Relaxed structures: KSr2O6I

In KSr2O6I, every K atom was replaced by Li, Na or Cs. Each began in the structure of KSr2O6I, and the atoms and the lattice relaxed within its symmetry.

KSr2O6I (R-3), relaxed in PBEsol+D3(BJ) (our DFT code):
{"group": "R-3", "cell": {"a": 6.077, "c": 13.915}, "sites": [["I", "3b", 0, 0, 0.5], ["K", "3a", 0, 0, 0], ["O", "18f", 0.0329, 0.2672, 0.5791], ["Sr", "6c", 0, 0, 0.2621]]}

KSr2O6I (R-3), relaxed in r2SCAN+D4 (our DFT code):
{"group": "R-3", "cell": {"a": 6.129, "c": 14.082}, "sites": [["I", "3b", 0, 0, 0.5], ["K", "3a", 0, 0, 0], ["O", "18f", 0.0324, 0.2641, 0.5779], ["Sr", "6c", 0, 0, 0.2624]]}

KSr2O6I (R-3), relaxed in LDA (SIESTA):
{"group": "R-3", "cell": {"a": 6.108, "c": 13.908}, "sites": [["I", "3b", 0, 0, 0.5], ["K", "3a", 0, 0, 0], ["O", "18f", 0.0367, 0.2734, 0.5814], ["Sr", "6c", 0, 0, 0.2615]]}

LiSr2O6I (R-3), relaxed in PBEsol (VASP):
{"group": "R-3", "cell": {"a": 5.616, "c": 13.573}, "sites": [["I", "3b", 0, 0, 0.5], ["Li", "3a", 0, 0, 0], ["O", "18f", 0.0196, 0.4689, 0.2465], ["Sr", "6c", 0, 0, 0.2497]]}

LiSr2O6I (R-3), relaxed in PBEsol+D3(BJ) (our DFT code):
{"group": "R-3", "cell": {"a": 5.549, "c": 13.43}, "sites": [["I", "3b", 0, 0, 0.5], ["Li", "3a", 0, 0, 0], ["O", "18f", 0.0165, 0.4705, 0.2471], ["Sr", "6c", 0, 0, 0.2495]]}

LiSr2O6I (R-3), relaxed in r2SCAN+D4 (our DFT code):
{"group": "R-3", "cell": {"a": 5.598, "c": 13.589}, "sites": [["I", "3b", 0, 0, 0.5], ["Li", "3a", 0, 0, 0], ["O", "18f", 0.0198, 0.4757, 0.246], ["Sr", "6c", 0, 0, 0.2498]]}

LiSr2O6I (R-3), relaxed in LDA (SIESTA):
{"group": "R-3", "cell": {"a": 5.585, "c": 13.452}, "sites": [["I", "3b", 0, 0, 0.5], ["Li", "3a", 0, 0, 0], ["O", "18f", 0.011, 0.4634, 0.2488], ["Sr", "6c", 0, 0, 0.2491]]}

NaSr2O6I (R-3), relaxed in PBEsol (VASP):
{"group": "R-3", "cell": {"a": 5.83, "c": 13.766}, "sites": [["I", "3b", 0, 0, 0.5], ["Na", "3a", 0, 0, 0], ["O", "18f", 0.0384, 0.4499, 0.2457], ["Sr", "6c", 0, 0, 0.2527]]}

NaSr2O6I (R-3), relaxed in PBEsol+D3(BJ) (our DFT code):
{"group": "R-3", "cell": {"a": 5.766, "c": 13.606}, "sites": [["I", "3b", 0, 0, 0.5], ["Na", "3a", 0, 0, 0], ["O", "18f", 0.0352, 0.4501, 0.2461], ["Sr", "6c", 0, 0, 0.2515]]}

NaSr2O6I (R-3), relaxed in r2SCAN+D4 (our DFT code):
{"group": "R-3", "cell": {"a": 5.797, "c": 13.775}, "sites": [["I", "3b", 0, 0, 0.5], ["Na", "3a", 0, 0, 0], ["O", "18f", 0.0366, 0.4551, 0.245], ["Sr", "6c", 0, 0, 0.2516]]}

NaSr2O6I (R-3), relaxed in LDA (SIESTA):
{"group": "R-3", "cell": {"a": 5.799, "c": 13.576}, "sites": [["I", "3b", 0, 0, 0.5], ["Na", "3a", 0, 0, 0], ["O", "18f", 0.0298, 0.4456, 0.2482], ["Sr", "6c", 0, 0, 0.2506]]}

CsSr2O6I (R-3), relaxed in PBEsol (VASP):
{"group": "R-3", "cell": {"a": 6.42, "c": 14.826}, "sites": [["Cs", "3a", 0, 0, 0], ["I", "3b", 0, 0, 0.5], ["O", "18f", 0.0347, 0.7814, 0.4238], ["Sr", "6c", 0, 0, 0.2797]]}

CsSr2O6I (R-3), relaxed in PBEsol+D3(BJ) (our DFT code):
{"group": "R-3", "cell": {"a": 6.358, "c": 14.606}, "sites": [["Cs", "3a", 0, 0, 0], ["I", "3b", 0, 0, 0.5], ["O", "18f", 0.0279, 0.7753, 0.4232], ["Sr", "6c", 0, 0, 0.2774]]}

CsSr2O6I (R-3), relaxed in r2SCAN+D4 (our DFT code):
{"group": "R-3", "cell": {"a": 6.43, "c": 14.815}, "sites": [["Cs", "3a", 0, 0, 0], ["I", "3b", 0, 0, 0.5], ["O", "18f", 0.0366, 0.784, 0.4245], ["Sr", "6c", 0, 0, 0.2789]]}

CsSr2O6I (R-3), relaxed in LDA (SIESTA):
{"group": "R-3", "cell": {"a": 6.39, "c": 14.628}, "sites": [["Cs", "3a", 0, 0, 0], ["I", "3b", 0, 0, 0.5], ["O", "18f", 0.0203, 0.7669, 0.4205], ["Sr", "6c", 0, 0, 0.2768]]}
